Relaxed structures: Zr2Co2BiSb

In Zr2Co2BiSb, one Bi atom in 4 was replaced by Se, Sn or Pb. All runs used one cell of 24 atoms, in which the atoms and the lattice relaxed.

Se substituting for Bi in Zr2Co2BiSb (R3m), 1 in 4, relaxed in PBE (VASP):
{"group": "R3m", "cell": {"a": 8.651, "c": 21.234}, "sites": [["Bi", "9b", 0.1667, 0.3334, 0.5836], ["Co", "3a", 0, 0, 0.3749], ["Co", "3a", 0, 0, 0.8726], ["Co", "9b", 0.0003, 0.5002, 0.3771], ["Co", "9b", 0.0111, 0.5056, 0.8741], ["Sb", "3a", 0, 0, 0.7498], ["Sb", "9b", 0.0018, 0.5009, 0.7501], ["Se", "3a", 0, 0, 0.2484], ["Zr", "3a", 0, 0, 0.0016], ["Zr", "3a", 0, 0, 0.498], ["Zr", "9b", 0.0048, 0.5024, 0.0008], ["Zr", "9b", 0.1683, 0.3365, 0.8326]]}

Sn substituting for Bi in Zr2Co2BiSb (R3m), 1 in 4, relaxed in PBE (VASP):
{"group": "R3m", "cell": {"a": 8.685, "c": 21.377}, "sites": [["Bi", "9b", 0.0004, 0.5002, 0.7498], ["Co", "3a", 0, 0, 0.1271], ["Co", "3a", 0, 0, 0.6237], ["Co", "9b", 0.0015, 0.5007, 0.6231], ["Co", "9b", 0.1675, 0.3351, 0.4605], ["Sb", "3a", 0, 0, 0.25], ["Sb", "9b", 0.0003, 0.5001, 0.2499], ["Sn", "3a", 0, 0, 0.7497], ["Zr", "3a", 0, 0, 0.5018], ["Zr", "3a", 0, 0, 0.9977], ["Zr", "9b", 0.0035, 0.5017, 0.5012], ["Zr", "9b", 0.1685, 0.337, 0.3322]]}

Pb substituting for Bi in Zr2Co2BiSb (R3m), 1 in 4, relaxed in PBE (VASP):
{"group": "R3m", "cell": {"a": 8.696, "c": 21.44}, "sites": [["Bi", "9b", 0.1669, 0.3338, 0.5836], ["Co", "3a", 0, 0, 0.3777], ["Co", "3a", 0, 0, 0.8726], ["Co", "9b", 0.1671, 0.3343, 0.7102], ["Co", "9b", 0.1678, 0.3355, 0.2055], ["Pb", "3a", 0, 0, 0.2506], ["Sb", "3a", 0, 0, 0.7501], ["Sb", "9b", 0.1668, 0.3337, 0.0835], ["Zr", "3a", 0, 0, 0.0023], ["Zr", "3a", 0, 0, 0.4983], ["Zr", "9b", 0.0018, 0.5009, 0.0017], ["Zr", "9b", 0.1676, 0.3352, 0.8317]]}
